Relaxed structures: Pd8Al15Co

A second Co atom was put on Al sites at different distances from the first, in Co-doped PdAl2. All runs used one cell of 24 atoms, in which the atoms and the lattice relaxed.

Pd8Al15Co (F-43m), spin-polarized, relaxed in r2SCAN:
{"group": "F-43m", "cell": {"a": 11.785}, "sites": [["Al", "4b", 0, 0, 0.5], ["Al", "4c", 0.25, 0.25, 0.25], ["Al", "4d", 0.25, 0.25, 0.75], ["Al", "24f", 0, 0, 0.2512], ["Al", "24g", 0.0005, 0.25, 0.25], ["Co", "4a", 0, 0, 0], ["Pd", "16e", 0.1242, 0.1242, 0.1242], ["Pd", "16e", 0.1254, 0.1254, 0.6254]]}

Pd8Al15Co (F-43m), spin-polarized, relaxed in PBEsol:
{"group": "F-43m", "cell": {"a": 11.724}, "sites": [["Al", "4b", 0, 0, 0.5], ["Al", "4c", 0.25, 0.25, 0.25], ["Al", "4d", 0.25, 0.25, 0.75], ["Al", "24f", 0, 0, 0.2469], ["Al", "24g", 0.0019, 0.25, 0.25], ["Co", "4a", 0, 0, 0], ["Pd", "16e", 0.1236, 0.1236, 0.1236], ["Pd", "16e", 0.125, 0.125, 0.625]]}

Pd4Al7Co (Immm), close pair, spin-polarized, relaxed in r2SCAN:
{"group": "Immm", "cell": {"a": 8.195, "b": 8.332, "c": 11.902}, "sites": [["Al", "4i", 0, 0, 0.1239], ["Al", "4j", 0, 0.5, 0.1228], ["Al", "4j", 0, 0.5, 0.3673], ["Al", "16o", 0.2479, 0.2469, 0.3739], ["Co", "4i", 0, 0, 0.389], ["Pd", "4g", 0, 0.249, 0], ["Pd", "4h", 0, 0.2658, 0.5], ["Pd", "8m", 0.2461, 0, 0.251]]}

Pd4Al7Co (Immm), close pair, spin-polarized, relaxed in PBEsol:
{"group": "Immm", "cell": {"a": 8.196, "b": 8.36, "c": 11.643}, "sites": [["Al", "4i", 0, 0, 0.124], ["Al", "4i", 0, 0, 0.3739], ["Al", "4j", 0, 0.5, 0.1262], ["Al", "16o", 0.2451, 0.2504, 0.3736], ["Co", "4j", 0, 0.5, 0.3897], ["Pd", "4g", 0, 0.2515, 0], ["Pd", "4h", 0, 0.245, 0.5], ["Pd", "8m", 0.2452, 0.5, 0.2538]]}

Pd4Al7Co (Amm2), middle pair, spin-polarized, relaxed in r2SCAN:
{"group": "Amm2", "cell": {"a": 4.111, "b": 8.221, "c": 12.027}, "sites": [["Al", "2b", 0.5, 0, 0.1281], ["Al", "2b", 0.5, 0, 0.3722], ["Al", "2b", 0.5, 0, 0.6215], ["Al", "4d", 0, 0.2431, 0.8752], ["Al", "4d", 0, 0.2481, 0.6247], ["Co", "2b", 0.5, 0, 0.8784], ["Pd", "2a", 0, 0, 0.0049], ["Pd", "2a", 0, 0, 0.497], ["Pd", "4e", 0.5, 0.2461, 0.7491]]}

Pd4Al7Co (Amm2), middle pair, spin-polarized, relaxed in PBEsol:
{"group": "Amm2", "cell": {"a": 4.064, "b": 8.32, "c": 11.776}, "sites": [["Al", "2b", 0.5, 0, 0.1241], ["Al", "2b", 0.5, 0, 0.3711], ["Al", "2b", 0.5, 0, 0.6314], ["Al", "4d", 0, 0.2427, 0.8765], ["Al", "4d", 0, 0.2469, 0.123], ["Co", "2b", 0.5, 0, 0.8745], ["Pd", "2a", 0, 0, 0.4997], ["Pd", "2a", 0, 0, 0.9984], ["Pd", "4e", 0.5, 0.2485, 0.751]]}

Pd4Al7Co (Fd-3m), far pair, spin-polarized, relaxed in r2SCAN:
{"group": "Fd-3m", "origin": 2, "cell": {"a": 11.756}, "sites": [["Al", "8a", 0.125, 0.125, 0.125], ["Al", "48f", 0.1223, 0.375, 0.375], ["Co", "8b", 0.125, 0.125, 0.625], ["Pd", "32e", 0.0017, 0.0017, 0.7483]]}

Pd4Al7Co (Fd-3m), far pair, spin-polarized, relaxed in PBEsol:
{"group": "Fd-3m", "origin": 2, "cell": {"a": 11.687}, "sites": [["Al", "8a", 0.125, 0.125, 0.125], ["Al", "48f", 0.1249, 0.375, 0.875], ["Co", "8b", 0.125, 0.125, 0.625], ["Pd", "32e", 0.0015, 0.0015, 0.7485]]}
